Computed properties of MgAu2In (Fm-3m)

This crystal was modelled from ZrAu2Al (Fm-3m) by replacing Zr by Mg, then replacing Al by In.

VASP relaxed the cell in r2SCAN, with PBE PAW potentials (Mg, In_d, Au), a 450 eV cutoff, Gaussian smearing of 0.1 eV. That geometry also served for RPA@r2SCAN (VASP). A copy was also relaxed with the hybrid HSE06 (VASP) and PBEsol (GPAW).

Computing times, on virtual CPUs of a shared Intel Xeon server
Method | k-points | One run
r2SCAN (VASP) | 9×9×9 | not given
r2SCAN (GPAW) | 9×9×9 | 3.9 min on 2 CPUs
PBEsol (GPAW) | 9×9×9 | 89 s on 2 CPUs
TM (VASP) | 9×9×9 | not given
revTPSS (VASP) | 9×9×9 | not given
HSE06 (VASP) | 8×8×8 | not given
RPA@r2SCAN (VASP) | n/a | not given
One run is the wall time to compute the 4-atom cell from scratch, at fixed geometry with those k-points, plus any analysis of its bands, orbitals and charges, which differs between methods. HSE06 (VASP) takes its exact exchange from every second k-point along each axis. The RPA's time for a cell covers about twenty starts of its program, on the primitive cell and several k-meshes, which count as one run.

The RPA's numerical error is about 5 meV per atom in a crystal with a clear gap and 15 in one without, or at times three times that, so it doesn't resolve smaller differences. The Fermi velocity is from interpolated bands, which at times puts it 10 to 20% too low. HSE06 tends to make a metal's bands too wide and its moments too large, so a GGA is often nearer to measurement. The density of states is a broadened average over interpolated bands, and can be 20% or more from the value at the Fermi level itself.

data_MgAu2In
_symmetry_space_group_name_H-M 'Fm-3m'
_symmetry_Int_Tables_number 225
_cell_length_a 6.681
_cell_length_b 6.681
_cell_length_c 6.681
_cell_angle_alpha 90
_cell_angle_beta 90
_cell_angle_gamma 90
loop_
_atom_site_label
_atom_site_fract_x
_atom_site_fract_y
_atom_site_fract_z
In1 0 0 0.5
Mg1 0 0 0
Au1 0.25 0.25 0.25

Property | Method and value
Formation energy (eV/atom) | r2SCAN gives −0.413, HSE06 gives −0.409, PBEsol gives −0.424, RPA@r2SCAN gives −0.384
Volume per atom (Å³) | r2SCAN gives 18.64, HSE06 gives 18.71, PBEsol gives 18.31
Bulk modulus (GPa) | PBEsol gives 103
Density of states at E_F (states/eV per atom) | r2SCAN gives 0.25, HSE06 gives 0.22, PBEsol gives 0.26
Shear modulus (GPa) | PBEsol gives 19
Highest phonon at Γ (cm⁻¹) | PBEsol gives 208
Mean Fermi velocity (10⁵ m/s) | r2SCAN gives 14.1, HSE06 gives 16.3, PBEsol gives 13.4

It has no band gap in r2SCAN. It has none in HSE06 either.

At 0 K, PBEsol finds no imaginary vibration at the zone centre.